Crystal record: CrNiMo2B2 (Pnc2)

CrNiMo2B2 was derived from Mo2B (I4/mcm) by making a 2 + 2 superlattice of Mo and Cr (001) planes, then replacing 50% of the Cr by Ni in an ordered pattern.

Our DFT code relaxed the cell in r2SCAN, with our DFT code's soft PAW datasets, plane waves to 500 eV, Gaussian smearing of 0.1 eV. That geometry also served for the hybrid HSE06 (our DFT code). A copy was also relaxed with PBEsol (our DFT code) and the machine-learned potential PET-OMat-S.

Computing times, on virtual CPUs of a shared AMD EPYC server
Method | k-points | One run
r2SCAN (our DFT code) | 6×6×4 | 2.7 min on 2 CPUs
r2SCAN (VASP) | 6×6×4 | not given
PBEsol (our DFT code) | 6×6×4 | 3.1 min on 1 CPU
r2SCAN (our DFT code, second run) | 6×6×4 | 2.2 min on 2 CPUs
HISS (our DFT code) | 6×6×4 | 3.4 min on 12 CPUs
HSE06 (our DFT code) | 6×6×4 | 2.6 min on 12 CPUs
PET-OMat-S | n/a | under 1 s on 1 CPU
One run is the wall time to compute the 24-atom cell from scratch, at fixed geometry with those k-points, plus any analysis of its bands, orbitals and charges, which differs between methods.

The properties listed below are for a state with no moment on Cr or Ni. HSE06 tends to make a metal's bands too wide and its moments too large, so a GGA is often nearer to measurement. The density of states is a broadened average over interpolated bands, and can be 20% or more from the value at the Fermi level itself.

Orthorhombic, Pnc2 (No. 30), with a = 8.875 Å, b = 5.331 Å, c = 5.370 Å
B 2a (0, 0, 0.000), 2b (1/2, 0, 0.994), 4c (0.210, 0.008, 0.002)
Ni 4c (0.112, 0.160, 0.341)
Mo 4c (0.639, 0.170, 0.325), 4c (0.361, 0.332, 0.168)
Cr 4c (0.119, 0.663, 0.167)

Property | r2SCAN | HSE06 | PBEsol | PET-OMat-S
Formation energy (eV/atom) | −0.190 | n/a | −0.282 | −0.224
Volume per atom (Å³) | 10.59 | n/a | 10.45 | 10.72
Bulk modulus (GPa) | n/a | n/a | n/a | 258
Density of states within 0.4 eV of E_F (states/eV per atom) | 0.65 | 0.42 | 0.70 | n/a

It has no band gap in r2SCAN, and the states at the Fermi level are mainly Cr d and Mo d. It has none in HISS or HSE06 either.

At 0 K, PET-OMat-S finds no imaginary vibration at the zone centre. Its r2SCAN energy of mixing from CrMoB and NiMoB in the P4/nbm structure is +25 meV/atom.